Relaxed structures: SnSi2CGe2

In SnSi2CGe2, every Si atom was replaced by Zr, Ta or Pb. Each began in the structure of SnSi2CGe2, and the atoms and the lattice relaxed within its symmetry.

SnSi2CGe2 (I-4m2), relaxed in PBEsol (VASP):
{"group": "I-4m2", "cell": {"a": 3.687, "c": 16.633}, "sites": [["C", "2d", 0, 0.5, 0.75], ["Ge", "4f", 0, 0.5, 0.1069], ["Si", "4e", 0, 0, 0.3061], ["Sn", "2a", 0, 0, 0]]}

SnSi2CGe2 (I-4m2), relaxed in LAK (VASP):
{"group": "I-4m2", "cell": {"a": 3.781, "c": 16.739}, "sites": [["C", "2d", 0, 0.5, 0.75], ["Ge", "4f", 0, 0.5, 0.1052], ["Si", "4e", 0, 0, 0.3098], ["Sn", "2a", 0, 0, 0]]}

SnSi2CGe2 (I-4m2), relaxed in RPBE (SIESTA):
{"group": "I-4m2", "cell": {"a": 3.793, "c": 17.049}, "sites": [["C", "2d", 0, 0.5, 0.75], ["Ge", "4f", 0, 0.5, 0.1071], ["Si", "4e", 0, 0, 0.3066], ["Sn", "2a", 0, 0, 0]]}

SnZr2CGe2 (I-4m2), relaxed in LAK (VASP):
{"group": "I-4m2", "cell": {"a": 4.102, "c": 17.665}, "sites": [["C", "2d", 0, 0.5, 0.75], ["Ge", "4f", 0, 0.5, 0.096], ["Sn", "2a", 0, 0, 0], ["Zr", "4e", 0, 0, 0.3006]]}

SnZr2CGe2 (I-4m2), relaxed in RPBE (SIESTA):
{"group": "I-4m2", "cell": {"a": 4.058, "c": 18.148}, "sites": [["C", "2d", 0, 0.5, 0.75], ["Ge", "4f", 0, 0.5, 0.097], ["Sn", "2a", 0, 0, 0], ["Zr", "4e", 0, 0, 0.2995]]}

SnTa2CGe2 (I-4m2), unstable to distortion according to a learned potential, relaxed in LAK (VASP):
{"group": "I-4m2", "cell": {"a": 3.942, "c": 17.33}, "sites": [["C", "2d", 0, 0.5, 0.75], ["Ge", "4f", 0, 0.5, 0.1048], ["Sn", "2a", 0, 0, 0], ["Ta", "4e", 0, 0, 0.2906]]}

SnTa2CGe2 (I-4m2), unstable to distortion according to a learned potential, relaxed in RPBE (SIESTA):
{"group": "I-4m2", "cell": {"a": 3.929, "c": 17.664}, "sites": [["C", "2d", 0, 0.5, 0.75], ["Ge", "4f", 0, 0.5, 0.1069], ["Sn", "2a", 0, 0, 0], ["Ta", "4e", 0, 0, 0.2893]]}

SnPb2CGe2 (I-4m2), relaxed in LAK (VASP):
{"group": "I-4m2", "cell": {"a": 4.281, "c": 18.5}, "sites": [["C", "2d", 0, 0.5, 0.75], ["Ge", "4f", 0, 0.5, 0.0868], ["Pb", "4e", 0, 0, 0.3182], ["Sn", "2a", 0, 0, 0]]}

SnPb2CGe2 (I-4m2), relaxed in RPBE (SIESTA):
{"group": "I-4m2", "cell": {"a": 4.307, "c": 18.787}, "sites": [["C", "2d", 0, 0.5, 0.75], ["Ge", "4f", 0, 0.5, 0.0868], ["Pb", "4e", 0, 0, 0.3174], ["Sn", "2a", 0, 0, 0]]}
